Computed properties of TiTaNb2C4 (R-3m)

TiTaNb2C4 was built from ZrTaNb2C4 (R-3m; itself made from ZrNb3C4 by substitution) by replacing Zr by Ti.

Method
r2SCAN: meta-GGA DFT (VASP), gave the structure
PBEsol: plane-wave DFT (Quantum ESPRESSO), relaxed for itself
SevenNet-l3i5: machine-learned potential, relaxed for itself

Computing times, on virtual CPUs of a shared Intel Xeon server
Method | k-points | One run
r2SCAN (VASP) | 13×13×13 | not given
PBEsol (Quantum ESPRESSO) | 13×13×13 | 5.3 min on 8 CPUs
LAK (VASP) | 13×13×13 | not given
SevenNet-l3i5 | n/a | under 1 s on 1 CPU
One run is the wall time to compute the 8-atom cell from scratch, at fixed geometry with those k-points, plus any analysis of its bands, orbitals and charges, which differs between methods.

The formation energy's elemental references include diamond-cubic C. The density of states is a broadened average over interpolated bands, and can be 20% or more from the value at the Fermi level itself.

Structure
The crystal is trigonal (R-3m). Its primitive cell in extended XYZ format, in Å:
8
Lattice="-3.1443 0 0 1.5722 -2.7231 0 1.5722 0.9077 10.2501" pbc="T T T"
C -1.572 -0.908 1.239
C 0 0 3.845
C 1.572 -0.908 9.011
C 0 -1.815 6.406
Ti 0 0 0
Nb 0 0 7.724
Nb 0 -1.815 2.527
Ta 1.572 -0.908 5.125

Stability
At 0 K, SevenNet-l3i5 finds no imaginary vibration in a supercell of 32 atoms.

Properties
Property | r2SCAN | PBEsol | SevenNet-l3i5
Formation energy (eV/atom) | −0.810 | −0.736 | −0.664
Volume per atom (Å³) | 10.97 | 10.72 | 11.08
Bulk modulus (GPa) | n/a | n/a | 284
Density of states at E_F (states/eV per atom) | 0.32 | 0.33 | n/a

It has no band gap in r2SCAN.